Relaxed structures: GaBNAs

Hydrostatic pressure was applied to GaBNAs. The atoms and the lattice relaxed at each pressure.

GaBNAs (P-6m2), at 0.5 GPa, relaxed in HSE06+D3 (VASP) (doubtful: two programs disagree under rev-vdW-DF2):
{"group": "P-6m2", "cell": {"a": 3.264, "c": 7.037}, "sites": [["As", "1e", "2/3", "1/3", 0], ["B", "1a", 0, 0, 0], ["Ga", "1b", 0, 0, 0.5], ["N", "1d", "1/3", "2/3", 0.5]]}

GaBNAs (P-6m2), at 0.5 GPa, relaxed in rev-vdW-DF2 (VASP) (doubtful: two programs disagree under rev-vdW-DF2):
{"group": "P-6m2", "cell": {"a": 3.297, "c": 6.768}, "sites": [["As", "1e", "2/3", "1/3", 0], ["B", "1a", 0, 0, 0], ["Ga", "1b", 0, 0, 0.5], ["N", "1d", "1/3", "2/3", 0.5]]}

GaBNAs (P-6m2), at 1 GPa, relaxed in HSE06+D3 (VASP) (doubtful: two programs disagree under rev-vdW-DF2):
{"group": "P-6m2", "cell": {"a": 3.262, "c": 6.921}, "sites": [["As", "1e", "2/3", "1/3", 0], ["B", "1a", 0, 0, 0], ["Ga", "1b", 0, 0, 0.5], ["N", "1d", "1/3", "2/3", 0.5]]}

GaBNAs (P-6m2), at 1 GPa, relaxed in rev-vdW-DF2 (VASP) (doubtful: two programs disagree under rev-vdW-DF2):
{"group": "P-6m2", "cell": {"a": 3.295, "c": 6.665}, "sites": [["As", "1e", "2/3", "1/3", 0], ["B", "1a", 0, 0, 0], ["Ga", "1b", 0, 0, 0.5], ["N", "1d", "1/3", "2/3", 0.5]]}

GaBNAs (P-6m2), at 1.5 GPa, relaxed in HSE06+D3 (VASP) (doubtful: two programs disagree under rev-vdW-DF2):
{"group": "P-6m2", "cell": {"a": 3.259, "c": 6.783}, "sites": [["As", "1e", "2/3", "1/3", 0], ["B", "1a", 0, 0, 0], ["Ga", "1b", 0, 0, 0.5], ["N", "1d", "1/3", "2/3", 0.5]]}

GaBNAs (P-6m2), at 1.5 GPa, relaxed in rev-vdW-DF2 (VASP) (doubtful: two programs disagree under rev-vdW-DF2):
{"group": "P-6m2", "cell": {"a": 3.292, "c": 6.577}, "sites": [["As", "1e", "2/3", "1/3", 0], ["B", "1a", 0, 0, 0], ["Ga", "1b", 0, 0, 0.5], ["N", "1d", "1/3", "2/3", 0.5]]}

GaBNAs (P-6m2), at 1.5 GPa, relaxed in r2SCAN+D3(BJ) (VASP) (doubtful: two programs disagree under rev-vdW-DF2):
{"group": "P-6m2", "cell": {"a": 3.268, "c": 6.629}, "sites": [["As", "1e", "2/3", "1/3", 0], ["B", "1a", 0, 0, 0], ["Ga", "1b", 0, 0, 0.5], ["N", "1d", "1/3", "2/3", 0.5]]}
